Relaxed structures: Nb3AsP2

In Nb3AsP2, a fraction x of the Nb atoms was replaced by Ta. Every composition used one cell of 12 atoms with 6 of these sites, and the atoms and the lattice relaxed.

Nb3AsP2 (Cm), relaxed in PBEsol (VASP):
{"group": "Cm", "cell": {"a": 11.86, "b": 3.356, "c": 10.094, "beta": 106.4}, "sites": [["As", "2a", 0.0867, 0, 0.6918], ["As", "2a", 0.3352, 0.5, 0.7759], ["Nb", "2a", 0.0027, 0.5, 0.4909], ["Nb", "2a", 0.0038, 0.5, 0.1659], ["Nb", "2a", 0.0074, 0.5, 0.8403], ["Nb", "2a", 0.2541, 0, 0.9246], ["Nb", "2a", 0.2542, 0, 0.2484], ["Nb", "2a", 0.2546, 0, 0.5725], ["P", "2a", 0.0861, 0, 0.3565], ["P", "2a", 0.0864, 0, 0.0299], ["P", "2a", 0.3368, 0.5, 0.4386], ["P", "2a", 0.337, 0.5, 0.1126]]}

TaNb2AsP2 (Cm), relaxed in PBEsol (VASP):
{"group": "Cm", "cell": {"a": 11.862, "b": 3.353, "c": 10.086, "beta": 106.38}, "sites": [["As", "2a", 0.0869, 0, 0.6918], ["As", "2a", 0.3353, 0.5, 0.7758], ["Nb", "2a", 0.0034, 0.5, 0.1658], ["Nb", "2a", 0.0073, 0.5, 0.8402], ["Nb", "2a", 0.2542, 0, 0.2486], ["Nb", "2a", 0.2548, 0, 0.5724], ["P", "2a", 0.0862, 0, 0.3565], ["P", "2a", 0.0865, 0, 0.0301], ["P", "2a", 0.3367, 0.5, 0.1126], ["P", "2a", 0.3373, 0.5, 0.4389], ["Ta", "2a", 0.0027, 0.5, 0.4906], ["Ta", "2a", 0.2537, 0, 0.9247]]}

Ta3Nb3As2P4 (Cm), relaxed in PBEsol (VASP):
{"group": "Cm", "cell": {"a": 11.862, "b": 3.35, "c": 10.089, "beta": 106.38}, "sites": [["As", "2a", 0.0869, 0, 0.6921], ["As", "2a", 0.3352, 0.5, 0.7758], ["Nb", "2a", 0.0026, 0.5, 0.4911], ["Nb", "2a", 0.0071, 0.5, 0.8403], ["Nb", "2a", 0.2543, 0, 0.2486], ["P", "2a", 0.0861, 0, 0.3562], ["P", "2a", 0.0867, 0, 0.0301], ["P", "2a", 0.3369, 0.5, 0.4387], ["P", "2a", 0.3373, 0.5, 0.113], ["Ta", "2a", 0.0038, 0.5, 0.1656], ["Ta", "2a", 0.2539, 0, 0.9249], ["Ta", "2a", 0.2541, 0, 0.5718]]}
